Relaxed structures: NiCl2

The amount of Se in strained NiCl2 was varied, by putting it in place of one Cl atom in cells of 36, 21 and 12 atoms. In each cell the atoms and the lattice normal to the strained plane relaxed.

NiCl2 (R-3m), under -4.5% of biaxial strain in the (0001) plane, spin-polarized, relaxed in PBE+D3(BJ) (VASP):
{"group": "R-3m", "cell": {"a": 3.293, "c": 17.612}, "sites": [["Cl", "6c", 0, 0, 0.2551], ["Ni", "3a", 0, 0, 0]]}

Se substituting for Cl in NiCl2 (R-3m), under -4.5% of biaxial strain in the (0001) plane, 4.17% Se, spin-polarized, relaxed in PBE+D3(BJ) (VASP):
36
Lattice="-6.5937 -1.8975 -5.8905 1.6535 -6.659 5.8905 -8.2267 -0.9547 5.875" pbc="T T T"
Ni -6.594 -1.897 -5.889
Cl -8.24 -4.761 -1.379
Cl -4.942 -4.752 -1.379
Se -6.573 -1.91 -1.432
Cl -3.296 -1.9 -1.379
Ni -9.884 -5.702 0.004
Ni -6.59 -5.702 0.007
Ni -3.292 -5.703 0.004
Ni -11.524 -2.853 -0.01
Ni -4.938 -2.854 -0.025
Ni -1.647 -2.854 0.004
Ni -8.228 -2.845 -0.036
Cl -8.235 -6.654 1.381
Cl -4.941 -6.653 1.374
Cl -13.174 -3.803 1.361
Cl -9.888 -3.805 1.377
Cl -6.586 -3.808 1.38
Cl -3.287 -3.807 1.39
Cl -1.649 -0.951 1.374
Cl -4.935 -0.949 1.38
Cl -11.517 -8.558 4.501
Cl -8.224 -8.558 4.5
Cl -9.873 -5.709 4.502
Cl -6.581 -5.711 4.5
Cl -3.284 -5.699 4.511
Cl 0.007 -5.708 4.515
Cl -8.227 -2.86 4.501
Cl -4.934 -2.856 4.503
Ni -8.228 -6.659 5.886
Ni -4.937 -6.667 5.854
Ni -1.644 -6.657 5.897
Ni -6.578 -3.809 5.881
Cl -9.876 -7.61 7.258
Cl -6.583 -7.608 7.256
Cl -8.227 -4.755 7.258
Cl -4.935 -4.75 7.268

Se substituting for Cl in NiCl2 (R-3m), under -4.5% of biaxial strain in the (0001) plane, 7.14% Se, spin-polarized, relaxed in PBE+D3(BJ) (VASP):
{"group": "R3", "cell": {"a": 8.714, "c": 17.524}, "sites": [["Cl", "3a", 0, 0, 0.254], ["Cl", "9b", 0.0474, 0.2381, 0.9204], ["Cl", "9b", 0.0477, 0.237, 0.4114], ["Cl", "9b", 0.1431, 0.713, 0.7447], ["Cl", "9b", 0.1431, 0.714, 0.2552], ["Ni", "3a", 0, 0, 0.9988], ["Ni", "9b", 0.047, 0.2363, 0.6685], ["Ni", "9b", 0.1433, 0.715, 0.999], ["Se", "3a", 0, 0, 0.7493]]}

Se substituting for Cl in NiCl2 (R-3m), under -4.5% of biaxial strain in the (0001) plane, 12.5% Se, spin-polarized, relaxed in PBE+D3(BJ) (VASP):
{"group": "R3m", "cell": {"a": 6.587, "c": 17.621}, "sites": [["Cl", "3a", 0, 0, 0.2541], ["Cl", "9b", 0.0001, 0.5, 0.2548], ["Cl", "9b", 0.0001, 0.5001, 0.7443], ["Ni", "3a", 0, 0, 0.9986], ["Ni", "9b", 0.1674, 0.3349, 0.3341], ["Se", "3a", 0, 0, 0.7477]]}
